Relaxed structures: CdIn2GeO6

One point defect at a time was put into CdIn2GeO6: Cd vacancy; In vacancy (site 1 of 2); H interstitial. The perfect cell has 40 atoms. Its lattice was held, and the atoms relaxed.

CdIn2GeO6 (R3), relaxed in r2SCAN (VASP):
{"group": "R3", "cell": {"a": 5.399, "c": 14.345}, "sites": [["Cd", "3a", 0, 0, 0.0015], ["Ge", "3a", 0, 0, 0.5234], ["In", "3a", 0, 0, 0.2203], ["In", "3a", 0, 0, 0.7318], ["O", "9b", 0.0387, 0.3482, 0.1248], ["O", "9b", 0.0672, 0.6806, 0.2792]]}

A neutral Cd vacancy in CdIn2GeO6 (R3), 40-atom cell, spin-polarized, relaxed in r2SCAN (VASP):
{"group": "R3", "cell": {"a": 10.799, "c": 14.345}, "sites": [["Cd", "9b", 0.1676, 0.3356, 0.3303], ["Ge", "3a", 0, 0, 0.4774], ["Ge", "9b", 0.1661, 0.8317, 0.8108], ["In", "3a", 0, 0, 0.2681], ["In", "3a", 0, 0, 0.7938], ["In", "9b", 0.0001, 0.5007, 0.7785], ["In", "9b", 0.1686, 0.8279, 0.6012], ["O", "9b", 0.0191, 0.3453, 0.8765], ["O", "9b", 0.0223, 0.8424, 0.873], ["O", "9b", 0.033, 0.6923, 0.7192], ["O", "9b", 0.0335, 0.1924, 0.7221], ["O", "9b", 0.1399, 0.0061, 0.3872], ["O", "9b", 0.1545, 0.4579, 0.7213], ["O", "9b", 0.1557, 0.6732, 0.8738], ["O", "9b", 0.1595, 0.1496, 0.5414]]}

A neutral Cd vacancy in CdIn2GeO6 (R3), 40-atom cell, spin-polarized, relaxed in PBEsol (VASP):
{"group": "R3", "cell": {"a": 10.801, "c": 14.313}, "sites": [["Cd", "9b", 0.1674, 0.3366, 0.3299], ["Ge", "3a", 0, 0, 0.4779], ["Ge", "9b", 0.1673, 0.3345, 0.8103], ["In", "3a", 0, 0, 0.2666], ["In", "3a", 0, 0, 0.7928], ["In", "9b", 0.0018, 0.5006, 0.7774], ["In", "9b", 0.1697, 0.8275, 0.6019], ["O", "9b", 0.0182, 0.3459, 0.8773], ["O", "9b", 0.0235, 0.8434, 0.8737], ["O", "9b", 0.0317, 0.6918, 0.7185], ["O", "9b", 0.0328, 0.1909, 0.7217], ["O", "9b", 0.1396, 0.0054, 0.3867], ["O", "9b", 0.1539, 0.672, 0.8749], ["O", "9b", 0.1587, 0.4613, 0.7225], ["O", "9b", 0.1608, 0.1504, 0.5411]]}

A neutral In vacancy (site 1 of 2) in CdIn2GeO6 (R3), 40-atom cell, spin-polarized, relaxed in r2SCAN (VASP):
{"group": "R3", "cell": {"a": 10.799, "c": 14.345}, "sites": [["Cd", "3a", 0, 0, 0.9645], ["Cd", "9b", 0.1632, 0.8277, 0.3329], ["Ge", "3a", 0, 0, 0.4789], ["Ge", "9b", 0.1609, 0.8259, 0.8143], ["In", "3a", 0, 0, 0.2711], ["In", "9b", 0.0001, 0.5012, 0.2633], ["In", "9b", 0.0011, 0.4967, 0.7798], ["O", "9b", 0.0211, 0.8368, 0.8778], ["O", "9b", 0.0237, 0.348, 0.8763], ["O", "9b", 0.0324, 0.6893, 0.7237], ["O", "9b", 0.0405, 0.2202, 0.7194], ["O", "9b", 0.139, 0.0038, 0.3901], ["O", "9b", 0.1555, 0.6694, 0.8761], ["O", "9b", 0.1599, 0.1444, 0.5445], ["O", "9b", 0.164, 0.4678, 0.7185]]}

A neutral In vacancy (site 1 of 2) in CdIn2GeO6 (R3), 40-atom cell, spin-polarized, relaxed in PBEsol (VASP):
{"group": "R3", "cell": {"a": 10.801, "c": 14.313}, "sites": [["Cd", "3a", 0, 0, 0.9656], ["Cd", "9b", 0.1656, 0.828, 0.3353], ["Ge", "3a", 0, 0, 0.4789], ["Ge", "9b", 0.1612, 0.8273, 0.8135], ["In", "3a", 0, 0, 0.27], ["In", "9b", 0.0016, 0.4969, 0.78], ["In", "9b", 0.0016, 0.5016, 0.2642], ["O", "9b", 0.0195, 0.8368, 0.8776], ["O", "9b", 0.0235, 0.3483, 0.8764], ["O", "9b", 0.0322, 0.6889, 0.7226], ["O", "9b", 0.0413, 0.2186, 0.7194], ["O", "9b", 0.1391, 0.0036, 0.3893], ["O", "9b", 0.1545, 0.6697, 0.8763], ["O", "9b", 0.161, 0.1444, 0.5443], ["O", "9b", 0.1671, 0.4723, 0.7179]]}

A neutral H interstitial in CdIn2GeO6 (R3), 40-atom cell, relaxed in r2SCAN (VASP):
41
Lattice="0 -6.2347 -4.7817 -5.3994 3.1174 -4.7817 5.3994 3.1174 -4.7817" pbc="T T T"
O -1.006 -1.693 -11.364
O 1.942 -0.134 -11.42
O -0.885 1.72 -11.319
In 0.036 -0.037 -10.473
H 3.798 -1.857 -10.376
Cd -2.605 1.541 -9.556
Cd 0.127 6.138 -9.45
O 1.265 4.445 -8.865
O -2.012 -3.416 -8.792
O 3.425 -3.332 -8.84
O -4.572 -1.275 -8.785
O 0.841 -1.288 -8.758
O -1.429 -0.112 -8.761
O 3.972 -0.086 -8.778
O 0.728 1.26 -8.768
O -1.88 3.438 -8.773
In -2.66 -1.597 -7.923
In 2.739 -1.564 -7.879
In 0.004 3.042 -7.913
Ge 0.046 -0.05 -7.492
O 1.802 3.277 -6.572
O 2.048 -3.204 -6.547
O -0.891 -1.413 -6.541
O -3.694 -0.18 -6.549
O 1.681 -0.152 -6.522
O -0.677 1.443 -6.549
O 4.723 1.472 -6.546
O -3.603 3.286 -6.537
O -1.142 -4.746 -6.429
In -2.646 1.515 -5.773
In 0.125 -3.053 -5.657
In 2.732 1.533 -5.714
Cd -2.657 -1.562 -4.776
Cd 0.025 3.096 -4.795
O 0.78 -1.851 -3.951
O -1.811 0.299 -3.941
O 1.243 1.493 -3.944
In 0.08 -0.068 -3.133
Ge -2.768 1.518 -2.819
Ge 0.043 -3.157 -2.686
Ge 2.734 1.544 -2.71

A neutral H interstitial in CdIn2GeO6 (R3), 40-atom cell, relaxed in PBEsol (VASP):
41
Lattice="0 -6.236 -4.7711 -5.4005 3.118 -4.7711 5.4005 3.118 -4.7711" pbc="T T T"
O 1.945 -0.122 -11.393
O -1.004 -1.696 -11.337
O -0.895 1.721 -11.289
In 0.035 -0.035 -10.455
H 3.811 -1.916 -10.341
Cd -2.609 1.545 -9.528
Cd 0.135 6.137 -9.407
O 1.265 4.444 -8.853
O -2.009 -3.414 -8.781
O 3.431 -3.321 -8.844
O -4.574 -1.275 -8.773
O 3.971 -0.08 -8.762
O 0.732 1.262 -8.754
O -1.881 3.441 -8.76
O 0.838 -1.289 -8.745
O -1.432 -0.104 -8.747
In -2.66 -1.595 -7.909
In 2.738 -1.562 -7.866
In 0.003 3.043 -7.895
Ge 0.046 -0.049 -7.471
O 1.791 3.278 -6.551
O 2.049 -3.196 -6.533
O -0.901 -1.414 -6.522
O -3.69 -0.187 -6.529
O 1.686 -0.159 -6.501
O -0.671 1.452 -6.526
O 4.729 1.481 -6.523
O -3.613 3.286 -6.516
O -1.138 -4.754 -6.414
In -2.645 1.516 -5.767
In 2.732 1.535 -5.71
In 0.119 -3.058 -5.649
Cd -2.657 -1.56 -4.758
Cd 0.027 3.096 -4.776
O 0.782 -1.849 -3.947
O -1.813 0.299 -3.942
O 1.244 1.494 -3.942
In 0.076 -0.066 -3.123
Ge -2.768 1.521 -2.808
Ge 0.043 -3.156 -2.674
Ge 2.731 1.542 -2.701
